Relaxed structures: Mn5Fe

The outermost plane of Mn on both faces of a (010) film of Mn5Fe was replaced by V or Cr. The film has 12 atoms in its cell. They relaxed, at the in-plane lattice that an earlier step gave it.

A (010) film of Mn5Fe, about 11 Å thick, spin-polarized, relaxed in PBEsol (our DFT code) (doubtful):
12
Lattice="3.4361 0 0 0 3.4926 0 0 0 21.7566" pbc="T T F"
Mn 0 0 6.532
Mn 1.718 1.746 6.561
Fe 1.718 0 8.25
Mn 0 1.746 8.229
Mn 0 0 9.976
Mn 1.718 1.746 9.956
Mn 1.718 0 11.801
Mn 0 1.746 11.78
Mn 0 0 13.528
Fe 1.718 1.746 13.507
Mn 1.718 0 15.196
Mn 0 1.746 15.224

A (010) film of Mn5Fe, about 11 Å thick, with V for the outermost Mn, spin-polarized, relaxed in PBEsol (our DFT code):
12
Lattice="3.4361 0 0 0 3.4926 0 0 0 21.6926" pbc="T T F"
V 0 0 6.447
V 1.718 1.746 6.439
Fe 1.718 0 8.302
Mn 0 1.746 8.329
Mn 0 0 9.928
Mn 1.718 1.746 9.922
Mn 1.718 0 11.771
Mn 0 1.746 11.765
Mn 0 0 13.364
Fe 1.718 1.746 13.39
V 0 1.746 15.246
V 1.718 0 15.253

A (010) film of Mn5Fe, about 11 Å thick, with V for the outermost Mn, spin-polarized, relaxed in LDA (SIESTA):
12
Lattice="3.4361 0 0 0 3.4926 0 0 0 21.6926" pbc="T T F"
V 0 0 6.521
V 1.718 1.746 6.52
Fe 1.718 0 8.35
Mn 0 1.746 8.385
Mn 0 0 9.941
Mn 1.718 1.746 9.941
Mn 1.718 0 11.752
Mn 0 1.746 11.751
Mn 0 0 13.308
Fe 1.718 1.746 13.343
V 1.718 0 15.173
V 0 1.746 15.172

A (010) film of Mn5Fe, about 11 Å thick, with Cr for the outermost Mn, spin-polarized, relaxed in PBEsol (our DFT code) (doubtful):
12
Lattice="3.4361 0 0 0 3.4926 0 0 0 21.6926" pbc="T T F"
Cr 0 0 6.399
Cr 1.718 1.746 6.459
Fe 1.718 0 8.29
Mn 0 1.746 8.304
Mn 0 0 9.94
Mn 1.718 1.746 9.937
Mn 1.718 0 11.755
Mn 0 1.746 11.752
Mn 0 0 13.388
Fe 1.718 1.746 13.403
Cr 1.718 0 15.234
Cr 0 1.746 15.294
